Relaxed structures: RuRh

Films of RuRh with (001) faces were cut to different thicknesses. Each has the bulk's composition, and bare surfaces. Indices refer to the conventional cell of the ordered crystal (C2/m). On the cubic axes of the simpler crystal in which Ru and Rh aren't told apart, (001) is of the type {311}. The in-plane lattice was held at the bulk's, and all atoms relaxed.

The (001) surface of RuRh (C2/m), 4.6 Å film, relaxed in PBE (GPAW):
4
Lattice="4.6794 0 0 -0.7753 2.5797 0 0 0 16.4344" pbc="T T F"
Rh 3.179 0.955 6.585
Ru 0.781 0.235 7.72
Ru 2.356 2.114 8.714
Rh -0.042 1.394 9.85

The (001) surface of RuRh (C2/m), 9.2 Å film, relaxed in PBE (GPAW):
8
Lattice="4.6794 0 0 -0.7753 2.5797 0 0 0 21.0482" pbc="T T F"
Rh 3.165 0.951 6.576
Ru 0.775 0.233 7.692
Ru 2.342 2.11 8.751
Rh 0 1.406 9.945
Rh 2.37 0.712 11.104
Ru 0.028 0.009 12.297
Ru 1.595 1.886 13.356
Rh 3.885 1.168 14.472

The (001) surface of RuRh (C2/m), 13.8 Å film, relaxed in PBE (GPAW):
12
Lattice="4.6794 0 0 -0.7753 2.5797 0 0 0 25.6619" pbc="T T F"
Rh 3.168 0.952 6.579
Ru 0.782 0.235 7.698
Ru 2.343 2.111 8.742
Rh 0.009 1.409 9.943
Rh 2.381 0.716 11.105
Ru 0.031 0.009 12.268
Ru 1.572 1.879 13.394
Rh 3.902 1.173 14.557
Rh 1.594 0.479 15.719
Ru 3.164 2.357 16.92
Ru 0.821 1.653 17.964
Rh 3.115 0.936 19.083

The (001) surface of RuRh (C2/m), 18.5 Å film, relaxed in PBE (GPAW):
16
Lattice="4.6794 0 0 -0.7753 2.5797 0 0 0 30.2757" pbc="T T F"
Rh 3.167 0.952 6.572
Ru 0.778 0.234 7.695
Ru 2.342 2.11 8.733
Rh 0.007 1.408 9.937
Rh 2.381 0.716 11.108
Ru 0.03 0.009 12.267
Ru 1.577 1.88 13.389
Rh 3.914 1.176 14.554
Rh 1.601 0.481 15.722
Ru 3.164 2.357 16.887
Ru 0.806 1.649 18.009
Rh 3.134 0.942 19.168
Rh 0.829 0.249 20.338
Ru 2.398 2.127 21.542
Ru 0.058 1.424 22.581
Rh 2.349 0.706 23.704
